Monoclinic Pb2BiAsS6 from first principles

Pb2BiAsS6 was derived from Ba2BiSbS6 (C2/m; itself made from Ba2BiSbO6 by substitution) by replacing Ba by Pb, then replacing Sb by As.

Method
VASP relaxed the cell in PBE, with PBE PAW potentials (S, As, Pb_d, Bi_d), a 450 eV cutoff, Gaussian smearing of 0.1 eV. That geometry also served for r2SCAN+rVV10 (VASP). A copy was also relaxed with the machine-learned potential PET-OMat-S.

Computing times, on virtual CPUs of a shared server
Method | k-points | One run
PBE (VASP) | 6×6×6 | 3.6 min on 2 CPUs
r2SCAN+rVV10 (VASP) | 6×6×6 | 5.5 min on 4 CPUs
PET-OMat-S | n/a | under 1 s on 1 CPU
One run is the wall time to compute the 10-atom cell from scratch, at fixed geometry with those k-points, plus any analysis of its bands, orbitals and charges, which differs between methods.

A machine-learned potential finds that this structure, once disturbed, distorts and gains at least 113 meV per atom. The density of states is a broadened average over interpolated bands, and can be 20% or more from the value at the Fermi level itself. The formation energy's elemental references include the S8 molecule.

Structure
data_Pb2BiAsS6
_symmetry_space_group_name_H-M 'C2/m'
_symmetry_Int_Tables_number 12
_cell_length_a 11.749
_cell_length_b 7.094
_cell_length_c 7.088
_cell_angle_alpha 90
_cell_angle_beta 121.76
_cell_angle_gamma 90
loop_
_atom_site_label
_atom_site_fract_x
_atom_site_fract_y
_atom_site_fract_z
S1 0.0715 0.2583 0.3379
S2 0.2756 0 0.1556
As1 0 0.5 0.5
Pb1 0.2438 0 0.7062
Bi1 0 0 0

Properties
Method | Formation energy (eV/atom) | Volume per atom (Å³) | Density of states at E_F (states/eV per atom)
PBE | −0.107 | 25.11 | 0.57
PET-OMat-S | −0.120 | 25.05 | n/a
r2SCAN+rVV10 | n/a | n/a | 0.48

It has no band gap in PBE, and the states at the Fermi level are mainly S p.

Stability
At 0 K, PET-OMat-S finds it unstable, with imaginary vibration at the zone centre (down to 69i cm⁻¹).